Computed properties of W3MoN4 (Pmm2)

The starting structure is that of WN (P-6m2), with 1/4 of the W replaced by Mo in one ordered arrangement.

PBE: plane-wave DFT (Quantum ESPRESSO), gave the structure
PET-OMAD-S: machine-learned potential, relaxed for itself

Computing times, on virtual CPUs of a shared server
Method | k-points | One run
PBE (Quantum ESPRESSO) | 13×7×8 | 1.8 min on 8 CPUs
revTPSS (VASP) | 13×7×8 | not given
PET-OMAD-S | n/a | under 1 s on 1 CPU
One run is the wall time to compute the 8-atom cell from scratch, at fixed geometry with those k-points, plus any analysis of its bands, orbitals and charges, which differs between methods.

The density of states is a broadened average over interpolated bands, and can be 20% or more from the value at the Fermi level itself.

The crystal is orthorhombic (Pmm2). Its primitive cell in POSCAR format:
W3MoN4
1.0
2.8696 0 0
0 5.7871 0
0 0 4.9702
N Mo W
4 1 3
Direct
0.5 0.7417 0.8317
0.5 0.2583 0.8317
0 0.7488 0.3352
0 0.2512 0.3352
0 0 0.9928
0 0.5 0.9977
0.5 0 0.5061
0.5 0.5 0.5029

Method | Formation energy (eV/atom) | Volume per atom (Å³) | Bulk modulus (GPa) | Density of states within 0.4 eV of E_F (states/eV per atom)
PBE | −0.157 | 10.32 | n/a | 0.53
PET-OMAD-S | −0.361 | 10.05 | 351 | n/a

It has no band gap in PBE, and the states at the Fermi level are mainly W d and Mo d.

At 0 K, PET-OMAD-S finds no imaginary vibration in a supercell of 32 atoms.